Relaxed structures: Ca5InGa2

One point defect at a time was put into Ca5InGa2: In-on-Ca antisite (14-fold site); Ca-on-In antisite; Ca interstitial. The perfect cell has 32 atoms. Its lattice was held, and the atoms relaxed.

A neutral In-on-Ca antisite (14-fold site) in Ca5InGa2 (Fmmm), 32-atom cell, relaxed in r2SCAN:
{"group": "C2/m", "cell": {"a": 11.397, "b": 14.983, "c": 11.397, "beta": 90.0}, "sites": [["Ca", "2b", 0, 0.5, 0], ["Ca", "2c", 0, 0, 0.5], ["Ca", "2d", 0, 0.5, 0.5], ["Ca", "8j", 0.0644, 0.1343, 0.2405], ["Ca", "8j", 0.0702, 0.3604, 0.7481], ["Ca", "8j", 0.2387, 0.1344, 0.9367], ["Ca", "8j", 0.2498, 0.1395, 0.5711], ["Ga", "4i", 0.1399, 0.5, 0.2452], ["Ga", "4i", 0.144, 0, 0.7469], ["Ga", "4i", 0.2456, 0, 0.361], ["Ga", "4i", 0.2462, 0.5, 0.855], ["In", "2a", 0, 0, 0], ["In", "4g", 0, 0.259, 0], ["In", "4h", 0, 0.2499, 0.5]]}

A neutral In-on-Ca antisite (14-fold site) in Ca5InGa2 (Fmmm), 32-atom cell, relaxed in PBEsol:
{"group": "C2/m", "cell": {"a": 11.276, "b": 14.769, "c": 11.276, "beta": 90.0}, "sites": [["Ca", "2b", 0, 0.5, 0], ["Ca", "2c", 0, 0, 0.5], ["Ca", "2d", 0, 0.5, 0.5], ["Ca", "8j", 0.0673, 0.1365, 0.241], ["Ca", "8j", 0.0743, 0.3593, 0.748], ["Ca", "8j", 0.2391, 0.1362, 0.9337], ["Ca", "8j", 0.2499, 0.359, 0.425], ["Ga", "4i", 0.1376, 0.5, 0.2451], ["Ga", "4i", 0.1408, 0, 0.7484], ["Ga", "4i", 0.2455, 0, 0.3635], ["Ga", "4i", 0.2481, 0.5, 0.8582], ["In", "2a", 0, 0, 0], ["In", "4g", 0, 0.2588, 0], ["In", "4h", 0, 0.2497, 0.5]]}

A neutral Ca-on-In antisite in Ca5InGa2 (Fmmm), 32-atom cell, relaxed in r2SCAN:
{"group": "C222", "cell": {"a": 11.397, "b": 14.983, "c": 11.397}, "sites": [["Ca", "2a", 0, 0, 0], ["Ca", "4g", 0, 0.251, 0], ["Ca", "4h", 0, 0.2567, 0.5], ["Ca", "8l", 0.0756, 0.3913, 0.2498], ["Ca", "8l", 0.0775, 0.1154, 0.2672], ["Ca", "8l", 0.2337, 0.3851, 0.922], ["Ca", "8l", 0.2485, 0.1099, 0.575], ["Ga", "4k", 0.25, 0.25, 0.1403], ["Ga", "4k", 0.25, 0.25, 0.3639], ["Ga", "8l", 0.1379, 0.2457, 0.7495], ["In", "2b", 0, 0.5, 0], ["In", "2c", 0, 0.5, 0.5], ["In", "2d", 0, 0, 0.5]]}

A neutral Ca-on-In antisite in Ca5InGa2 (Fmmm), 32-atom cell, relaxed in PBEsol:
{"group": "C222", "cell": {"a": 11.276, "b": 14.769, "c": 11.276}, "sites": [["Ca", "2a", 0, 0, 0], ["Ca", "4g", 0, 0.2503, 0], ["Ca", "4h", 0, 0.2562, 0.5], ["Ca", "8l", 0.0764, 0.3919, 0.2496], ["Ca", "8l", 0.0798, 0.114, 0.2665], ["Ca", "8l", 0.2335, 0.3859, 0.9209], ["Ca", "8l", 0.2493, 0.1088, 0.5769], ["Ga", "4k", 0.25, 0.25, 0.1383], ["Ga", "4k", 0.25, 0.25, 0.3664], ["Ga", "8l", 0.1356, 0.2451, 0.7495], ["In", "2b", 0, 0.5, 0], ["In", "2c", 0, 0.5, 0.5], ["In", "2d", 0, 0, 0.5]]}

A neutral Ca interstitial in Ca5InGa2 (Fmmm), 32-atom cell, relaxed in r2SCAN:
{"group": "Amm2", "cell": {"a": 11.397, "b": 11.397, "c": 14.983}, "sites": [["Ca", "2a", 0, 0, 0.504], ["Ca", "4c", 0.1775, 0, 0.1158], ["Ca", "4c", 0.2165, 0, 0.372], ["Ca", "4c", 0.3193, 0, 0.8915], ["Ca", "4c", 0.324, 0, 0.6069], ["Ca", "4d", 0, 0.1729, 0.8911], ["Ca", "4d", 0, 0.2215, 0.6303], ["Ca", "4e", 0.5, 0.1788, 0.3849], ["Ca", "4e", 0.5, 0.1854, 0.1068], ["Ca", "8f", 0.2548, 0.2427, 0.75], ["Ga", "4c", 0.1074, 0, 0.7371], ["Ga", "4c", 0.3941, 0, 0.236], ["Ga", "4d", 0, 0.1067, 0.2744], ["Ga", "4e", 0.5, 0.1081, 0.7514], ["In", "8f", 0.2416, 0.2434, 0.5]]}

A neutral Ca interstitial in Ca5InGa2 (Fmmm), 32-atom cell, relaxed in PBEsol:
{"group": "Amm2", "cell": {"a": 11.276, "b": 11.276, "c": 14.769}, "sites": [["Ca", "2a", 0, 0, 0.5042], ["Ca", "4c", 0.1745, 0, 0.1153], ["Ca", "4c", 0.2178, 0, 0.373], ["Ca", "4c", 0.3207, 0, 0.8929], ["Ca", "4c", 0.3262, 0, 0.6058], ["Ca", "4d", 0, 0.1697, 0.8921], ["Ca", "4d", 0, 0.2224, 0.6303], ["Ca", "4e", 0.5, 0.1764, 0.3853], ["Ca", "4e", 0.5, 0.1846, 0.1044], ["Ca", "8f", 0.2549, 0.2427, 0.7501], ["Ga", "4c", 0.1091, 0, 0.7358], ["Ga", "4c", 0.3927, 0, 0.2338], ["Ga", "4d", 0, 0.1081, 0.2776], ["Ga", "4e", 0.5, 0.1098, 0.7516], ["In", "8f", 0.2409, 0.243, 0.5]]}
